Relaxed structures: Hf4Ti2SiGeO16

One point defect at a time was put into Hf4Ti2SiGeO16: O vacancy (site 2 of 4); Ti-on-Hf antisite (site 1 of 3). The perfect cell has 24 atoms. Its lattice was held, and the atoms relaxed.

A neutral O vacancy (site 2 of 4) in Hf4Ti2SiGeO16 (P-4m2), 24-atom cell, relaxed in PBEsol (Quantum ESPRESSO):
23
Lattice="0 6.2281 0 4.7293 0 -4.7293 -4.7293 0 -4.7293" pbc="T T T"
O -1.462 0.323 -7.978
Ge -2.351 1.538 -7.08
Hf -2.36 4.651 -7.089
O -3.249 0.323 -6.191
O -1.459 2.76 -6.189
O 1.536 3.605 -6.199
O 0.931 1.298 -5.633
O -0.901 5.028 -5.63
Ti 0.008 0.048 -4.721
Hf 0.015 3.181 -4.715
Hf -4.701 6.1 -4.701
O -3.88 1.83 -3.88
O 3.761 4.271 -3.873
O -0.903 1.298 -3.798
O 0.911 5.024 -3.818
O 1.477 2.742 -3.252
O -1.47 3.605 -3.193
O -3.219 5.772 -3.219
Hf -2.357 1.626 -2.357
Si -2.334 4.719 -2.334
O -1.491 5.878 -1.491
O 0.856 4.271 -0.969
Ti -0.094 3.019 -0.094

A neutral O vacancy (site 2 of 4) in Hf4Ti2SiGeO16 (P-4m2), 24-atom cell, relaxed in r2SCAN (VASP):
23
Lattice="0 6.2615 0 4.7176 0 -4.7176 -4.7176 0 -4.7176" pbc="T T T"
O -1.456 0.329 -7.97
Ge -2.344 1.549 -7.061
Hf -2.356 4.679 -7.073
O -3.253 0.329 -6.174
O -1.448 2.777 -6.166
O 1.534 3.636 -6.181
O 0.937 1.311 -5.623
O -0.905 5.062 -5.622
Ti 0.008 0.056 -4.71
Hf 0.015 3.21 -4.703
Hf -4.686 6.11 -4.686
O -3.861 1.824 -3.861
O 3.748 4.293 -3.857
O -0.905 1.311 -3.781
O 0.911 5.055 -3.807
O 1.468 2.76 -3.249
O -1.463 3.636 -3.184
O -3.22 5.771 -3.22
Hf -2.351 1.646 -2.351
Si -2.329 4.744 -2.329
O -1.489 5.897 -1.489
O 0.861 4.293 -0.97
Ti -0.094 3.022 -0.094

A neutral Ti-on-Hf antisite (site 1 of 3) in Hf4Ti2SiGeO16 (P-4m2), 24-atom cell, relaxed in PBEsol (Quantum ESPRESSO):
24
Lattice="0 6.2281 0 4.7293 0 -4.7293 -4.7293 0 -4.7293" pbc="T T T"
O -1.478 2.767 -6.207
O 1.498 3.582 -6.227
O 0.907 1.286 -5.636
O -0.911 5.019 -5.64
Ti 0 0.033 -4.729
Hf 0 3.168 -4.729
O -0.907 1.286 -3.822
O -3.83 1.807 -3.83
O 3.84 4.366 -3.84
O 0.911 5.019 -3.818
O 3.281 0.335 -3.281
O 1.478 2.767 -3.252
O -1.498 3.582 -3.231
O -3.244 5.777 -3.244
Hf -2.365 1.544 -2.365
Ge 2.365 1.536 -2.365
Si -2.365 4.681 -2.365
Hf 2.365 4.668 -2.365
O -1.485 5.777 -1.485
O 1.449 0.335 -1.449
O -0.9 1.807 -0.9
O 0.889 4.366 -0.889
Ti 0 3.076 0
Ti 0 6.152 0

A neutral Ti-on-Hf antisite (site 1 of 3) in Hf4Ti2SiGeO16 (P-4m2), 24-atom cell, relaxed in r2SCAN (VASP):
24
Lattice="0 6.2615 0 4.7176 0 -4.7176 -4.7176 0 -4.7176" pbc="T T T"
O -1.468 2.782 -6.186
O 1.49 3.619 -6.208
O 0.909 1.297 -5.627
O -0.914 5.051 -5.631
Ti 0 0.038 -4.718
Hf 0 3.195 -4.718
O -0.909 1.297 -3.808
O -3.809 1.826 -3.809
O 3.824 4.379 -3.824
O 0.914 5.051 -3.804
O 3.277 0.336 -3.277
O 1.468 2.782 -3.25
O -1.49 3.619 -3.228
O -3.236 5.795 -3.236
Hf -2.359 1.546 -2.359
Ge 2.359 1.545 -2.359
Si -2.359 4.702 -2.359
Hf 2.359 4.691 -2.359
O -1.482 5.795 -1.482
O 1.44 0.336 -1.44
O -0.909 1.826 -0.909
O 0.894 4.379 -0.894
Ti 0 3.086 0
Ti 0 6.166 0
